Relaxed structures: HfPdZn4

Films of HfPdZn4 were cut with (110) or (101) faces. Each has the bulk's composition, and bare surfaces. The in-plane lattice was held at the bulk's, and all atoms relaxed.

HfPdZn4 (P4/mmm), relaxed in PBEsol:
{"group": "P4/mmm", "cell": {"a": 2.996, "c": 9.971}, "sites": [["Hf", "1a", 0, 0, 0], ["Pd", "1d", 0.5, 0.5, 0.5], ["Zn", "2g", 0, 0, 0.3462], ["Zn", "2h", 0.5, 0.5, 0.194]]}

The (110) surface of HfPdZn4 (P4/mmm), 10.6 Å film, relaxed in r2SCAN:
30
Lattice="9.9773 0 0 0 4.2728 0 0 0 21.4744" pbc="T T F"
Zn 3.461 2.136 6.338
Zn 6.516 2.136 6.338
Zn 2.002 0 6.489
Pd 4.989 0 6.516
Zn 7.975 0 6.489
Hf 0 2.136 6.488
Pd 4.989 2.136 8.546
Hf 0 0 8.567
Zn 3.503 0 8.624
Zn 6.474 0 8.624
Zn 1.964 2.136 8.587
Zn 8.014 2.136 8.587
Zn 1.945 0 10.737
Pd 4.989 0 10.737
Zn 8.032 0 10.737
Hf 0 2.136 10.737
Zn 3.49 2.136 10.737
Zn 6.487 2.136 10.737
Hf 0 0 12.908
Zn 3.503 0 12.85
Zn 6.474 0 12.85
Zn 1.964 2.136 12.888
Pd 4.989 2.136 12.929
Zn 8.014 2.136 12.888
Zn 2.002 0 14.985
Pd 4.989 0 14.959
Zn 7.975 0 14.985
Hf 0 2.136 14.987
Zn 3.461 2.136 15.137
Zn 6.516 2.136 15.137

The (110) surface of HfPdZn4 (P4/mmm), 10.6 Å film, relaxed in PBEsol:
30
Lattice="9.9705 0 0 0 4.2372 0 0 0 21.4744" pbc="T T F"
Zn 3.469 2.119 6.369
Zn 6.502 2.119 6.369
Zn 1.997 0 6.511
Zn 7.974 0 6.511
Hf 0 2.119 6.518
Pd 4.985 0 6.566
Hf 0 0 8.576
Zn 3.486 0 8.646
Zn 6.484 0 8.646
Zn 1.952 2.119 8.597
Pd 4.985 2.119 8.578
Zn 8.019 2.119 8.597
Zn 1.923 0 10.737
Pd 4.985 0 10.737
Zn 8.047 0 10.737
Hf 0 2.119 10.737
Zn 3.47 2.119 10.737
Zn 6.5 2.119 10.737
Zn 3.486 0 12.829
Zn 6.484 0 12.829
Hf 0 0 12.898
Zn 1.952 2.119 12.878
Pd 4.985 2.119 12.897
Zn 8.019 2.119 12.878
Pd 4.985 0 14.908
Zn 1.997 0 14.964
Zn 7.974 0 14.964
Hf 0 2.119 14.957
Zn 3.469 2.119 15.106
Zn 6.502 2.119 15.106

The (101) surface of HfPdZn4 (P4/mmm), 11.5 Å film, relaxed in r2SCAN:
24
Lattice="10.4247 0 0 0 3.0213 0 0 0 23.595" pbc="T T F"
Zn 6.105 0 6.566
Zn 1.634 1.511 6.614
Hf 9.786 0 7.439
Pd 4.279 1.511 7.482
Zn 7.457 1.511 8.101
Zn 2.461 0 8.553
Zn 5.528 0 9.311
Zn 0.519 1.511 9.535
Hf 8.628 0 10.303
Pd 3.623 1.511 10.367
Zn 1.678 0 11.296
Zn 6.369 1.511 11.347
Zn 10.163 1.511 12.248
Zn 4.43 0 12.299
Pd 2.484 1.511 13.228
Hf 7.904 0 13.292
Zn 5.589 1.511 14.06
Zn 0.58 0 14.284
Zn 3.647 0 15.042
Zn 9.075 1.511 15.494
Pd 1.829 1.511 16.113
Hf 6.747 0 16.156
Zn 0.003 0 17.029
Zn 4.474 1.511 16.981

The (101) surface of HfPdZn4 (P4/mmm), 11.5 Å film, relaxed in PBEsol:
24
Lattice="10.411 0 0 0 2.9962 0 0 0 23.595" pbc="T T F"
Zn 6.06 0 6.586
Zn 1.625 1.498 6.646
Hf 9.749 0 7.477
Pd 4.244 1.498 7.528
Zn 7.432 1.498 8.119
Zn 2.431 0 8.594
Zn 5.528 0 9.329
Zn 0.489 1.498 9.548
Hf 8.604 0 10.317
Pd 3.627 1.498 10.384
Zn 1.673 0 11.285
Zn 6.36 1.498 11.358
Zn 10.151 1.498 12.237
Zn 4.426 0 12.31
Pd 2.472 1.498 13.211
Hf 7.907 0 13.279
Zn 5.611 1.498 14.047
Zn 0.572 0 14.266
Zn 3.668 0 15.001
Zn 9.078 1.498 15.476
Hf 6.761 0 16.118
Pd 1.856 1.498 16.068
Zn 4.475 1.498 16.949
Zn 0.04 0 17.009
